Relaxed structures: BeZnS2

In BeZnS2, every Zn atom was replaced by Cu or Sn. Each began in the structure of BeZnS2, and the atoms and the lattice relaxed within its symmetry.

BeZnS2 (P-4m2), relaxed in PBEsol (VASP):
{"group": "P-4m2", "cell": {"a": 3.589, "c": 5.157}, "sites": [["Be", "1c", 0.5, 0.5, 0.5], ["S", "2g", 0, 0.5, 0.722], ["Zn", "1a", 0, 0, 0]]}

BeZnS2 (P-4m2), relaxed in LDA (Quantum ESPRESSO):
{"group": "P-4m2", "cell": {"a": 3.554, "c": 5.102}, "sites": [["Be", "1c", 0.5, 0.5, 0.5], ["S", "2g", 0, 0.5, 0.7223], ["Zn", "1a", 0, 0, 0]]}

BeCuS2 (P-4m2), relaxed in LDA (Quantum ESPRESSO):
{"group": "P-4m2", "cell": {"a": 3.376, "c": 5.239}, "sites": [["Be", "1c", 0.5, 0.5, 0.5], ["Cu", "1a", 0, 0, 0], ["S", "2g", 0, 0.5, 0.7276]]}

BeCuS2 (P-4m2), relaxed in r2SCAN (GPAW):
{"group": "P-4m2", "cell": {"a": 3.455, "c": 5.327}, "sites": [["Be", "1c", 0.5, 0.5, 0.5], ["Cu", "1a", 0, 0, 0], ["S", "2g", 0, 0.5, 0.7268]]}

BeSnS2 (P-4m2), unstable to distortion according to a learned potential, relaxed in LDA (Quantum ESPRESSO):
{"group": "P-4m2", "cell": {"a": 3.573, "c": 6.344}, "sites": [["Be", "1c", 0.5, 0.5, 0.5], ["S", "2g", 0, 0.5, 0.6742], ["Sn", "1a", 0, 0, 0]]}

BeSnS2 (P-4m2), unstable to distortion according to a learned potential, relaxed in r2SCAN (GPAW):
{"group": "P-4m2", "cell": {"a": 3.669, "c": 6.416}, "sites": [["Be", "1c", 0.5, 0.5, 0.5], ["S", "2g", 0, 0.5, 0.6754], ["Sn", "1a", 0, 0, 0]]}

BeSnS2 (P-4m2), held on the lattice of BeZnS2, relaxed in PBEsol (VASP):
{"group": "P-4m2", "cell": {"a": 3.589, "c": 5.157}, "sites": [["Be", "1c", 0.5, 0.5, 0.5], ["S", "2g", 0, 0.5, 0.6569], ["Sn", "1a", 0, 0, 0]]}

BeSnS2 (P-4m2), held on the lattice of BeZnS2, relaxed in LDA (Quantum ESPRESSO):
{"group": "P-4m2", "cell": {"a": 3.554, "c": 5.102}, "sites": [["Be", "1c", 0.5, 0.5, 0.5], ["S", "2g", 0, 0.5, 0.6564], ["Sn", "1a", 0, 0, 0]]}

BeSnS2 (P-4m2), held on the lattice of BeZnS2, relaxed in r2SCAN (GPAW):
{"group": "P-4m2", "cell": {"a": 3.61, "c": 5.182}, "sites": [["Be", "1c", 0.5, 0.5, 0.5], ["S", "2g", 0, 0.5, 0.6587], ["Sn", "1a", 0, 0, 0]]}
